Mg3PCl3 (Pm)

Mg3PCl3 was derived from Cd3PCl3 (Pm) by replacing Cd by Mg.

Structure relaxed by r2SCAN in our DFT code. Relaxed separately: the hybrid HSE06 (our DFT code), PBEsol (our DFT code) and the machine-learned potential PET-OMat-S.

Computing times, on virtual CPUs of a shared AMD EPYC server
Method | k-points | One run
r2SCAN (our DFT code) | 4×6×4 | 52 s on 1 CPU
PBEsol (our DFT code) | 4×6×4 | 33 s on 1 CPU
r2SCAN+SOC (our DFT code) | 4×6×4 | 89 s on 1 CPU
RS-DDH (our DFT code) | 2×4×2 | 51 s on 1 CPU
HSE06 (our DFT code) | 3×4×3 | 63 s on 1 CPU
PET-OMat-S | n/a | under 1 s on 1 CPU
One run is the wall time to compute the 7-atom cell from scratch, at fixed geometry with those k-points, plus any analysis of its bands, orbitals and charges, which differs between methods. One run of RS-DDH (our DFT code) leaves out the run for its permittivity. Semilocal runs correct the energies, forces and stresses of HSE06 (our DFT code) for a coarse k-mesh, and a single run's time leaves them out.

The formation energy's elemental references include orthorhombic P. The HSE06 k-mesh is coarse, which can put its gap about 0.05 eV off.

Property | r2SCAN | HSE06 | PBEsol | PET-OMat-S
Band gap (eV) | 2.49 | 2.85 | 1.89 | n/a
Formation energy (eV/atom) | −1.556 | −1.459 | −1.338 | −1.444
Volume per atom (Å³) | 27.32 | 27.78 | 27.16 | 28.21
Mean static permittivity | 5.6 | n/a | 6.1 | n/a
Bulk modulus (GPa) | n/a | 21 | 17 | 18
Harmonic-mean electron mass (m_e) | 0.358 | 0.344 | 0.330 | n/a
Long-wavelength refractive index | 1.77 | n/a | 1.85 | n/a
Shear modulus (GPa) | n/a | 9 | 7 | 7
Debye temperature from elasticity (K) | n/a | 248 | 223 | 223
Highest TO phonon at Γ (cm⁻¹) | 439 | 434 | 433 | 420

In r2SCAN the gap is direct; the valence edge is mainly P p. The hybrid RS-DDH in our DFT code disagrees on the band gap, giving 4.00 eV. Local-orbital WC in the program SIESTA has no result, as its relaxation didn't settle in 14 steps.

At 0 K, r2SCAN finds no imaginary vibration at the zone centre.

The crystal is monoclinic (Pm). Its primitive cell in extended XYZ format, in Å:
7
Lattice="6.5853 0 0.2315 0 4.185 0 -0.3602 0 6.9261" pbc="T T T"
P 1.971 0 6.645
Cl 5.515 0 2.236
Cl 5.27 2.092 5.908
Cl 2.549 2.092 3.223
Mg 6.134 0 6.993
Mg 3.149 0 1.991
Mg 2.75 2.092 5.718